Relaxed structures: Rb2Sb2Al2O7

In Rb2Sb2Al2O7, a fraction x of the Sb atoms was replaced by Bi. Every composition used one cell of 13 atoms with 2 of these sites, and the atoms and the lattice relaxed.

Rb2Sb2Al2O7 (P-3m1), relaxed in PBE (VASP):
{"group": "P-3m1", "cell": {"a": 5.749, "c": 8.617}, "sites": [["Al", "2c", 0, 0, 0.2006], ["O", "1a", 0, 0, 0], ["O", "6i", 0.1672, 0.3343, 0.2777], ["Rb", "2d", "1/3", "2/3", 0.5939], ["Sb", "2d", "1/3", "2/3", 0.152]]}
